Relaxed structures: RbInZr2O6

In RbInZr2O6 at 4 GPa, every Zr atom was replaced by Ti, Sn or Hf. Each began in the structure of RbInZr2O6, and the atoms and the lattice relaxed at 4 GPa within its symmetry.

RbInTi2O6 (I-42m), at 4 GPa, relaxed in PBE (VASP):
{"group": "I-42m", "cell": {"a": 5.457, "c": 7.827}, "sites": [["In", "2a", 0, 0, 0], ["O", "4c", 0, 0.5, 0], ["O", "8i", 0.1879, 0.1879, 0.7881], ["Rb", "2b", 0, 0, 0.5], ["Ti", "4d", 0, 0.5, 0.25]]}

RbInSn2O6 (I-42m), at 4 GPa, relaxed in PBE (VASP):
{"group": "I-42m", "cell": {"a": 5.659, "c": 8.167}, "sites": [["In", "2a", 0, 0, 0], ["O", "4c", 0, 0.5, 0], ["O", "8i", 0.1761, 0.1761, 0.7936], ["Rb", "2b", 0, 0, 0.5], ["Sn", "4d", 0, 0.5, 0.25]]}

RbInHf2O6 (I-42m), at 4 GPa, relaxed in PBE (VASP):
{"group": "I-42m", "cell": {"a": 5.641, "c": 8.232}, "sites": [["Hf", "4d", 0, 0.5, 0.25], ["In", "2a", 0, 0, 0], ["O", "4c", 0, 0.5, 0], ["O", "8i", 0.1772, 0.1772, 0.7936], ["Rb", "2b", 0, 0, 0.5]]}
